Crystal record: Rb2Li2Zn2TeS3 (C2)

Rb2Li2Zn2TeS3 was derived from KLiZnTe2 (I-4m2) by replacing K by Rb, then replacing 75% of the Te by S in an ordered pattern.

Method
VASP relaxed the cell in HSE06, with PBE PAW potentials (Li_sv, S, Zn, Rb_sv, Te_GW), a 520 eV cutoff, Gaussian smearing of 0.02 eV, 25% exact exchange screened at 0.2 1/Å, and energies, forces and stresses corrected to twice the k-points along each axis by r2SCAN's change. A copy was also relaxed with r2SCAN (VASP).

Computing times, on virtual CPUs of a shared Intel Xeon server
Method | k-points | One run
HSE06 (VASP) | 3×3×3 | not given
r2SCAN (VASP) | 4×5×5 | not given
rSCAN (GPAW) | 4×5×5 | 11 min on 4 CPUs
LMBJ (VASP) | 4×5×5 | not given
PBE0 (VASP) | 3×3×3 | not given
One run is the wall time to compute the 10-atom cell from scratch, at fixed geometry with those k-points, plus any analysis of its bands, orbitals and charges, which differs between methods. Semilocal runs correct the energies, forces and stresses of HSE06 (VASP) for a coarse k-mesh, and a single run's time leaves them out.

Spin-orbit coupling is left out of the properties listed below, though the crystal holds Te. The formation energy's elemental references include the S8 molecule. The HSE06 k-mesh is coarse, which can put its gap about 0.05 eV off.

Structure
The crystal is monoclinic (C2). Its primitive cell in POSCAR format:
Rb2Li2Zn2TeS3
1.0
-4.1627 4.0901 0
-4.154 -4.0814 0
2.077 2.0407 7.1459
Li Rb Zn S Te
2 2 2 3 1
Direct
0.743 0.0157 0.5173
0.257 0.5016 0.5173
0 0.9872 0.9745
0.5 0.4906 0.9813
0.7413 0.494 0.5067
0.2587 0.0128 0.5067
0 0.3456 0.6912
0.5 0.8469 0.6938
0.5 0.1652 0.3304
0 0.6404 0.2809

Properties
Property | Method and value
Band gap (eV) | HSE06 gives 3.02, r2SCAN gives 2.58
Formation energy (eV/atom) | HSE06 gives −1.159, r2SCAN gives −1.238
Volume per atom (Å³) | HSE06 gives 24.28, r2SCAN gives 23.90

In HSE06 the gap is direct in this ordered cell; the valence edge is mainly Te p and S p; the conduction edge is mainly Zn s and S s.

Stability
At 0 K, the machine-learned potential MACE-MPA-0 finds no imaginary vibration in a supercell of 80 atoms. Its HSE06 energy of mixing from RbLiZnTe2 and RbLiZnS2 in the I-4m2 structure is +23 meV/atom.